Relaxed structures: VW2

Shear strain was applied to VW2 between [001] and [110]. The strain is the decrease of the right angle between them, in hundredths of a radian. Only the atoms relaxed in the strained cells.

VW2 (I4/mmm), relaxed in rev-vdW-DF2 (VASP):
{"group": "I4/mmm", "cell": {"a": 3.107, "c": 9.287}, "sites": [["V", "2a", 0, 0, 0], ["W", "4e", 0, 0, 0.3357]]}

VW2 (I4/mmm), relaxed in TM (VASP):
{"group": "I4/mmm", "cell": {"a": 3.104, "c": 9.287}, "sites": [["V", "2a", 0, 0, 0], ["W", "4e", 0, 0, 0.3356]]}

VW2 (I4/mmm), +1.5% shear strain between [001] and [110], relaxed in r2SCAN (our DFT code):
{"group": "C2/m", "cell": {"a": 4.393, "b": 4.392, "c": 5.106, "beta": 114.61}, "sites": [["V", "2a", 0, 0, 0], ["W", "4i", 0.1649, 0.5, 0.3295]]}

VW2 (I4/mmm), +1.5% shear strain between [001] and [110], relaxed in PBEsol (our DFT code):
{"group": "C2/m", "cell": {"a": 4.369, "b": 4.369, "c": 5.08, "beta": 114.61}, "sites": [["V", "2a", 0, 0, 0], ["W", "4i", 0.1647, 0.5, 0.3289]]}

VW2 (I4/mmm), +1.5% shear strain between [001] and [110], relaxed in rev-vdW-DF2 (VASP):
{"group": "C2/m", "cell": {"a": 4.394, "b": 4.393, "c": 5.107, "beta": 114.61}, "sites": [["V", "2a", 0, 0, 0], ["W", "4i", 0.1646, 0.5, 0.3285]]}

VW2 (I4/mmm), +1.5% shear strain between [001] and [110], relaxed in r2SCAN+SOC (our DFT code):
{"group": "C2/m", "cell": {"a": 4.391, "b": 4.391, "c": 5.108, "beta": 114.59}, "sites": [["V", "2a", 0, 0, 0], ["W", "4i", 0.1648, 0.5, 0.329]]}

VW2 (I4/mmm), +1.5% shear strain between [001] and [110], relaxed in TM (VASP):
{"group": "C2/m", "cell": {"a": 4.39, "b": 4.39, "c": 5.106, "beta": 114.6}, "sites": [["V", "2a", 0, 0, 0], ["W", "4i", 0.1646, 0.5, 0.3289]]}

VW2 (I4/mmm), +1.5% shear strain between [001] and [110], relaxed in HSE06 (our DFT code):
{"group": "C2/m", "cell": {"a": 4.38, "b": 4.38, "c": 5.088, "beta": 114.63}, "sites": [["V", "2a", 0, 0, 0], ["W", "4i", 0.1642, 0.5, 0.328]]}

VW2 (I4/mmm), +3% shear strain between [001] and [110], relaxed in r2SCAN (our DFT code):
{"group": "C2/m", "cell": {"a": 4.393, "b": 4.392, "c": 5.076, "beta": 113.91}, "sites": [["V", "2a", 0, 0, 0], ["W", "4i", 0.1651, 0.5, 0.3294]]}

VW2 (I4/mmm), +3% shear strain between [001] and [110], relaxed in PBEsol (our DFT code):
{"group": "C2/m", "cell": {"a": 4.37, "b": 4.369, "c": 5.05, "beta": 113.9}, "sites": [["V", "2a", 0, 0, 0], ["W", "4i", 0.165, 0.5, 0.3288]]}

VW2 (I4/mmm), +3% shear strain between [001] and [110], relaxed in rev-vdW-DF2 (VASP):
{"group": "C2/m", "cell": {"a": 4.394, "b": 4.393, "c": 5.078, "beta": 113.91}, "sites": [["V", "2a", 0, 0, 0], ["W", "4i", 0.1649, 0.5, 0.3285]]}

VW2 (I4/mmm), +3% shear strain between [001] and [110], relaxed in r2SCAN+SOC (our DFT code):
{"group": "C2/m", "cell": {"a": 4.391, "b": 4.391, "c": 5.079, "beta": 113.88}, "sites": [["V", "2a", 0, 0, 0], ["W", "4i", 0.1651, 0.5, 0.329]]}

VW2 (I4/mmm), +3% shear strain between [001] and [110], relaxed in TM (VASP):
{"group": "C2/m", "cell": {"a": 4.39, "b": 4.39, "c": 5.077, "beta": 113.89}, "sites": [["V", "2a", 0, 0, 0], ["W", "4i", 0.1648, 0.5, 0.3288]]}

VW2 (I4/mmm), +3% shear strain between [001] and [110], relaxed in HSE06 (our DFT code):
{"group": "C2/m", "cell": {"a": 4.38, "b": 4.38, "c": 5.058, "beta": 113.93}, "sites": [["V", "2a", 0, 0, 0], ["W", "4i", 0.1645, 0.5, 0.328]]}

VW2 (I4/mmm), +4.5% shear strain between [001] and [110], relaxed in r2SCAN (our DFT code):
{"group": "C2/m", "cell": {"a": 4.394, "b": 4.392, "c": 5.047, "beta": 113.2}, "sites": [["V", "2a", 0, 0, 0], ["W", "4i", 0.1653, 0.5, 0.3293]]}

VW2 (I4/mmm), +4.5% shear strain between [001] and [110], relaxed in PBEsol (our DFT code):
{"group": "C2/m", "cell": {"a": 4.37, "b": 4.369, "c": 5.021, "beta": 113.19}, "sites": [["V", "2a", 0, 0, 0], ["W", "4i", 0.1653, 0.5, 0.3288]]}

VW2 (I4/mmm), +4.5% shear strain between [001] and [110], relaxed in rev-vdW-DF2 (VASP):
{"group": "C2/m", "cell": {"a": 4.395, "b": 4.393, "c": 5.048, "beta": 113.2}, "sites": [["V", "2a", 0, 0, 0], ["W", "4i", 0.1652, 0.5, 0.3284]]}

VW2 (I4/mmm), +4.5% shear strain between [001] and [110], relaxed in r2SCAN+SOC (our DFT code):
{"group": "C2/m", "cell": {"a": 4.392, "b": 4.391, "c": 5.049, "beta": 113.17}, "sites": [["V", "2a", 0, 0, 0], ["W", "4i", 0.1654, 0.5, 0.3289]]}

VW2 (I4/mmm), +4.5% shear strain between [001] and [110], relaxed in TM (VASP):
{"group": "C2/m", "cell": {"a": 4.391, "b": 4.39, "c": 5.047, "beta": 113.18}, "sites": [["V", "2a", 0, 0, 0], ["W", "4i", 0.1651, 0.5, 0.3288]]}

VW2 (I4/mmm), +4.5% shear strain between [001] and [110], relaxed in HSE06 (our DFT code):
{"group": "C2/m", "cell": {"a": 4.381, "b": 4.38, "c": 5.029, "beta": 113.22}, "sites": [["V", "2a", 0, 0, 0], ["W", "4i", 0.1649, 0.5, 0.3279]]}

VW2 (I4/mmm), +4.5% shear strain between [001] and [110], relaxed in optB88-vdW (CP2K):
{"group": "C2/m", "cell": {"a": 4.409, "b": 4.408, "c": 5.064, "beta": 113.2}, "sites": [["V", "2a", 0, 0, 0], ["W", "4i", 0.1653, 0.5, 0.3288]]}
